Relaxed structures: RbMnF3

Biaxial strain was applied to RbMnF3 in the (001) plane. Positive strain is tensile. Indices refer to the conventional cell of the ordered crystal (Pm-3m). The atoms and the rest of the lattice relaxed, so that the only stress is the imposed one.

RbMnF3 (Pm-3m), spin-polarized, relaxed in r2SCAN (VASP):
{"group": "Pm-3m", "cell": {"a": 4.225}, "sites": [["F", "3c", 0, 0.5, 0.5], ["Mn", "1b", 0.5, 0.5, 0.5], ["Rb", "1a", 0, 0, 0]]}

RbMnF3 (Pm-3m), +0.8% biaxial strain in the (001) plane, spin-polarized, relaxed in r2SCAN (VASP):
{"group": "P4/mmm", "cell": {"a": 4.259, "c": 4.202}, "sites": [["F", "1c", 0.5, 0.5, 0], ["F", "2e", 0, 0.5, 0.5], ["Mn", "1d", 0.5, 0.5, 0.5], ["Rb", "1a", 0, 0, 0]]}

RbMnF3 (Pm-3m), +0.8% biaxial strain in the (001) plane, spin-polarized, relaxed in PBE (GPAW):
{"group": "P4/mmm", "cell": {"a": 4.332, "c": 4.271}, "sites": [["F", "1c", 0.5, 0.5, 0], ["F", "2e", 0, 0.5, 0.5], ["Mn", "1d", 0.5, 0.5, 0.5], ["Rb", "1a", 0, 0, 0]]}

RbMnF3 (Pm-3m), +1.6% biaxial strain in the (001) plane, spin-polarized, relaxed in r2SCAN (VASP):
{"group": "P4/mmm", "cell": {"a": 4.293, "c": 4.179}, "sites": [["F", "1c", 0.5, 0.5, 0], ["F", "2e", 0, 0.5, 0.5], ["Mn", "1d", 0.5, 0.5, 0.5], ["Rb", "1a", 0, 0, 0]]}

RbMnF3 (Pm-3m), +1.6% biaxial strain in the (001) plane, spin-polarized, relaxed in PBE (GPAW):
{"group": "P4/mmm", "cell": {"a": 4.367, "c": 4.245}, "sites": [["F", "1c", 0.5, 0.5, 0], ["F", "2e", 0, 0.5, 0.5], ["Mn", "1d", 0.5, 0.5, 0.5], ["Rb", "1a", 0, 0, 0]]}

RbMnF3 (Pm-3m), +2.4% biaxial strain in the (001) plane, spin-polarized, relaxed in r2SCAN (VASP):
{"group": "P4/mmm", "cell": {"a": 4.327, "c": 4.158}, "sites": [["F", "1c", 0.5, 0.5, 0], ["F", "2e", 0, 0.5, 0.5], ["Mn", "1d", 0.5, 0.5, 0.5], ["Rb", "1a", 0, 0, 0]]}

RbMnF3 (Pm-3m), +2.4% biaxial strain in the (001) plane, spin-polarized, relaxed in PBE (GPAW):
{"group": "P4/mmm", "cell": {"a": 4.401, "c": 4.22}, "sites": [["F", "1c", 0.5, 0.5, 0], ["F", "2e", 0, 0.5, 0.5], ["Mn", "1d", 0.5, 0.5, 0.5], ["Rb", "1a", 0, 0, 0]]}

RbMnF3 (Pm-3m), +2.4% biaxial strain in the (001) plane, other dimensions held, spin-polarized, relaxed in r2SCAN (VASP):
{"group": "P4/mmm", "cell": {"a": 4.327, "c": 4.225}, "sites": [["F", "1c", 0.5, 0.5, 0], ["F", "2e", 0, 0.5, 0.5], ["Mn", "1d", 0.5, 0.5, 0.5], ["Rb", "1a", 0, 0, 0]]}

RbMnF3 (Pm-3m), +2.4% biaxial strain in the (001) plane, other dimensions held, spin-polarized, relaxed in PBE (GPAW):
{"group": "P4/mmm", "cell": {"a": 4.401, "c": 4.298}, "sites": [["F", "1c", 0.5, 0.5, 0], ["F", "2e", 0, 0.5, 0.5], ["Mn", "1d", 0.5, 0.5, 0.5], ["Rb", "1a", 0, 0, 0]]}
